Relaxed structures: MoSeTe

In MoSeTe, one Se atom in 8 was replaced by P, Cl or Bi. All runs used one cell of 24 atoms, in which the atoms and the lattice relaxed.

P substituting for Se in MoSeTe (P-6m2), 1 in 8, relaxed in rev-vdW-DF2 (VASP):
{"group": "P3m1", "cell": {"a": 6.835, "c": 13.293}, "sites": [["Mo", "1a", 0, 0, 0.5058], ["Mo", "1b", "1/3", "2/3", 0.9969], ["Mo", "3d", 0.0042, 0.5021, 0.505], ["Mo", "3d", 0.3348, 0.1674, 0.9961], ["P", "1b", "1/3", "2/3", 0.6154], ["Se", "1b", "1/3", "2/3", 0.3793], ["Se", "3d", 0.3312, 0.1656, 0.382], ["Se", "3d", 0.3344, 0.1672, 0.6269], ["Te", "1a", 0, 0, 0.1359], ["Te", "1a", 0, 0, 0.8575], ["Te", "3d", 0.002, 0.501, 0.8562], ["Te", "3d", 0.5002, 0.0004, 0.1369]]}

Cl substituting for Se in MoSeTe (P-6m2), 1 in 8, relaxed in rev-vdW-DF2 (VASP):
{"group": "P3m1", "cell": {"a": 6.848, "c": 13.476}, "sites": [["Cl", "1b", "1/3", "2/3", 0.616], ["Mo", "1a", 0, 0, 0.5001], ["Mo", "1b", "1/3", "2/3", 0], ["Mo", "3d", 0.3336, 0.1668, 0.9997], ["Mo", "3d", 0.5033, 0.0067, 0.5008], ["Se", "1b", "1/3", "2/3", 0.381], ["Se", "3d", 0.3325, 0.1663, 0.6218], ["Se", "3d", 0.3354, 0.1677, 0.3792], ["Te", "1a", 0, 0, 0.1375], ["Te", "1a", 0, 0, 0.8621], ["Te", "3d", 0.0004, 0.5002, 0.8619], ["Te", "3d", 0.5, 0.0001, 0.1377]]}

Bi substituting for Se in MoSeTe (P-6m2), 1 in 8, relaxed in rev-vdW-DF2 (VASP):
{"group": "P3m1", "cell": {"a": 6.899, "c": 13.368}, "sites": [["Bi", "1b", "1/3", "2/3", 0.6431], ["Mo", "1a", 0, 0, 0.4982], ["Mo", "1b", "1/3", "2/3", 0.0004], ["Mo", "3d", 0.3322, 0.1661, 0.0008], ["Mo", "3d", 0.5042, 0.0085, 0.4958], ["Se", "1b", "1/3", "2/3", 0.3809], ["Se", "3d", 0.3302, 0.1651, 0.3746], ["Se", "3d", 0.3345, 0.1672, 0.6184], ["Te", "1a", 0, 0, 0.1394], ["Te", "1a", 0, 0, 0.8618], ["Te", "3d", 0.0002, 0.5001, 0.1391], ["Te", "3d", 0.5002, 0.0005, 0.8634]]}
